Trigonal W3CrSi2C6 from first principles

This crystal was modelled from W3MoSi2C6 (P3m1; itself made from SiC by substitution) by replacing Mo by Cr.

How was it computed?
We optimised the atoms and lattice with plane-wave r2SCAN, keeping the symmetry. For comparison we relaxed it with the hybrid HSE06.

Computing times, on virtual CPUs of a shared AMD EPYC server
Method | k-points | One run
r2SCAN | 12×12×2 | 2.1 min on 1 CPU
r2SCAN (second run) | 12×12×2 | 88 s on 1 CPU
HSE06 | 11×11×2 | 88 s on 8 CPUs
PBEsol+DMFT (w2dynamics) | 14×14×2 | not given
One run is the wall time to compute the 12-atom cell from scratch, at fixed geometry with those k-points, plus any analysis of its bands, orbitals and charges, which differs between methods. DMFT's k-points and times are for primitive cells, which can have fewer atoms, and one run covers its bands and all the iterations of its loop.

r2SCAN tends to overstate a metal's moments. The formation energy's elemental references include diamond-cubic C. HSE06 tends to make a metal's bands too wide and its moments too large, so a GGA is often nearer to measurement. Bulk W3CrSi2C6 was computed with parallel spins. At its relaxed geometry under PBEsol, the lower of two antiparallel starts ends within 15 meV per magnetic atom, so the true order is left open. That test may not hold for r2SCAN, which finds much larger moments.

Where are the atoms?
data_W3CrSi2C6
_symmetry_space_group_name_H-M 'P3m1'
_symmetry_Int_Tables_number 156
_cell_length_a 3.123
_cell_length_b 3.123
_cell_length_c 16.744
_cell_angle_alpha 90
_cell_angle_beta 90
_cell_angle_gamma 120
loop_
_atom_site_label
_atom_site_fract_x
_atom_site_fract_y
_atom_site_fract_z
C1 0 0 0.8863
C2 0 0 0.3804
C3 0.3333 0.6667 0.7141
C4 0.6667 0.3333 0.1999
C5 0.6667 0.3333 0.5304
C6 0.3333 0.6667 0.05
Si1 0.3333 0.6667 0.1639
Si2 0 0 0.4979
Cr1 0 0 0.0063
W1 0.3333 0.6667 0.8341
W2 0.6667 0.3333 0.3254
W3 0.6667 0.3333 0.6575

What is known of its stability?
At 0 K, r2SCAN finds no imaginary vibration at the zone centre, though the machine-learned potential MACE-MPA-0 finds it unstable, with imaginary vibration at the zone centre (down to 26i cm⁻¹). In r2SCAN it is unstable against its elements.

What does the calculation predict?
Property | Method and value
Formation energy (eV/atom) | r2SCAN gives 0.302, HSE06 gives 0.445
Spin moment per atom (μB) | r2SCAN gives 0.21, HSE06 gives 0.21
Volume per atom (Å³) | r2SCAN gives 11.79, HSE06 gives 11.72

It has no band gap in r2SCAN. It has none in HSE06 either. Dynamical mean-field theory (PBEsol+DMFT in w2dynamics; U = 4.5 eV and J = 0.7 eV on Cr d) describes the paramagnet at 600 K. Such results depend on U and J. The paramagnet is a bad metal, in which d electrons of Cr scatter too strongly to form quasiparticles, so it has no mass enhancement. It has unscreened d moments of up to 1.5 μB.